Relaxed structures: InGaP2

One point defect at a time was put into InGaP2: In-on-P antisite (next to 3 Ga and 1 In); P vacancy (next to 1 Ga and 3 In); Ga vacancy. The perfect cell has 36 atoms. Its lattice was held, and the atoms relaxed.

A neutral In-on-P antisite (next to 3 Ga and 1 In) in InGaP2 (P3m1), 36-atom cell, relaxed in PBEsol (VASP):
{"group": "R3m", "cell": {"a": 11.957, "c": 19.783}, "sites": [["Ga", "9b", 0.2141, 0.4282, 0.3275], ["Ga", "9b", 0.2211, 0.4422, 0.6692], ["Ga", "9b", 0.2221, 0.4441, 0.0004], ["In", "3a", 0, 0, 0.1662], ["In", "3a", 0, 0, 0.4998], ["In", "3a", 0, 0, 0.7048], ["In", "3a", 0, 0, 0.8394], ["In", "18c", 0.0042, 0.3374, 0.4986], ["P", "3a", 0, 0, 0.0381], ["P", "3a", 0, 0, 0.3706], ["P", "9b", 0.2199, 0.4397, 0.2104], ["P", "9b", 0.2214, 0.4429, 0.5518], ["P", "9b", 0.2221, 0.4443, 0.8812], ["P", "18c", 0.0001, 0.3319, 0.3707]]}

A neutral P vacancy (next to 1 Ga and 3 In) in InGaP2 (P3m1), 36-atom cell, spin-polarized, relaxed in PBEsol (VASP):
{"group": "R3m", "cell": {"a": 11.957, "c": 19.783}, "sites": [["Ga", "3a", 0, 0, 0.2434], ["Ga", "3a", 0, 0, 0.5541], ["Ga", "3a", 0, 0, 0.8847], ["Ga", "18c", 0.0008, 0.3295, 0.8875], ["In", "9b", 0.0906, 0.1812, 0.0582], ["In", "9b", 0.1082, 0.5541, 0.056], ["In", "9b", 0.1088, 0.5544, 0.3872], ["P", "3a", 0, 0, 0.4348], ["P", "3a", 0, 0, 0.7661], ["P", "9b", 0.1075, 0.5537, 0.9256], ["P", "9b", 0.109, 0.2179, 0.9275], ["P", "9b", 0.1104, 0.5552, 0.2577], ["P", "18c", 0.0026, 0.3253, 0.1015]]}

A neutral Ga vacancy in InGaP2 (P3m1), 36-atom cell, spin-polarized, relaxed in PBEsol (VASP):
{"group": "R3m", "cell": {"a": 11.957, "c": 19.783}, "sites": [["Ga", "3a", 0, 0, 0.554], ["Ga", "3a", 0, 0, 0.889], ["Ga", "18c", 0.0008, 0.3354, 0.8892], ["In", "9b", 0.1037, 0.2073, 0.0583], ["In", "9b", 0.1106, 0.5553, 0.3873], ["In", "9b", 0.111, 0.2219, 0.3824], ["P", "3a", 0, 0, 0.1295], ["P", "3a", 0, 0, 0.4345], ["P", "3a", 0, 0, 0.7696], ["P", "9b", 0.1096, 0.2192, 0.2547], ["P", "9b", 0.1106, 0.2211, 0.9275], ["P", "9b", 0.1107, 0.2215, 0.592], ["P", "18c", 0.0011, 0.3337, 0.1025]]}
